Relaxed structures: TiCu4

In TiCu4, a fraction x of the Cu atoms was replaced by Al. Every composition used one cell of 5 atoms with 4 of these sites, and the atoms and the lattice relaxed.

TiCu4 (I4/m), relaxed in PBEsol (VASP):
{"group": "I4/m", "cell": {"a": 5.776, "c": 3.649}, "sites": [["Cu", "8h", 0.0988, 0.6985, 0.5], ["Ti", "2a", 0, 0, 0]]}

TiAl4 (I4/m), relaxed in PBEsol (VASP):
{"group": "I4/m", "cell": {"a": 6.456, "c": 3.806}, "sites": [["Al", "8h", 0.1066, 0.7042, 0.5], ["Ti", "2a", 0, 0, 0]]}
